Computed properties of Ag4C2N3F3 (P-62m)

Ag4C2N3F3 was derived from Cu4C2N3F3 (P-62m; itself made from Li2CO3 by substitution) by replacing Cu by Ag.

The geometry is from PBE+D3(BJ) (Quantum ESPRESSO, 50 Ry cutoff) under symmetry constraints.

Computing times, on virtual CPUs of a shared server
Method | k-points | One run
PBE+D3(BJ) (Quantum ESPRESSO) | 7×7×3 | 92 s on 6 CPUs
r2SCAN+D4 (VASP) | 7×7×3 | not given
One run is the wall time to compute the 12-atom cell from scratch, at fixed geometry with those k-points, plus any analysis of its bands, orbitals and charges, which differs between methods.

A machine-learned potential finds that this structure, once disturbed, distorts and gains at least 317 meV per atom. The density of states is a broadened average over interpolated bands, and can be 20% or more from the value at the Fermi level itself. The formation energy's elemental references include diamond-cubic C.

The crystal is hexagonal (P-62m). Its primitive cell in JSON:
{"lattice_angstrom": [[5.0897, 0.0, 0.0], [-2.5448, 4.4078, 0.0], [0.0, 0.0, 8.2026]], "species": ["C", "C", "N", "N", "N", "F", "F", "F", "Ag", "Ag", "Ag", "Ag"], "fractional": [[0.0, 0.0, 0.5], [0.0, 0.0, 0.0], [0.0, 0.2645, 0.0], [0.7355, 0.7355, 0.0], [0.2645, 0.0, 0.0], [0.0, 0.7427, 0.5], [0.2573, 0.2573, 0.5], [0.7427, 0.0, 0.5], [0.6667, 0.3333, 0.1713], [0.3333, 0.6667, 0.1713], [0.6667, 0.3333, 0.8287], [0.3333, 0.6667, 0.8287]]}

Formation energy (eV/atom): PBE+D3(BJ) gives 0.408
Volume per atom (Å³): PBE+D3(BJ) gives 15.33
Density of states within 0.4 eV of E_F (states/eV per atom): PBE+D3(BJ) gives 0.45

It has no band gap in PBE+D3(BJ). Local-orbital vdW-DF2 in the program SIESTA disagrees on the formation energy, giving 0.214 eV/atom.

In PBE+D3(BJ) it is unstable against its elements.